Relaxed structures: Tl3SbS3

In Tl3SbS3, every S atom was replaced by O or Te. Each began in the structure of Tl3SbS3, and the atoms and the lattice relaxed within its symmetry.

Tl3SbO3 (R3m), unstable to distortion according to a learned potential, relaxed in PBEsol (VASP):
{"group": "R3m", "cell": {"a": 8.637, "c": 6.672}, "sites": [["O", "9b", 0.2192, 0.4383, 0.8396], ["Sb", "3a", 0, 0, 0.0206], ["Tl", "9b", 0.2014, 0.4029, 0.2203]]}

Tl3SbTe3 (R3m), relaxed in PBEsol (VASP) (doubtful):
{"group": "R3m", "cell": {"a": 10.259, "c": 7.678}, "sites": [["Sb", "3a", 0, 0, 0.972], ["Te", "9b", 0.1964, 0.3928, 0.8236], ["Tl", "9b", 0.2062, 0.4124, 0.2525]]}
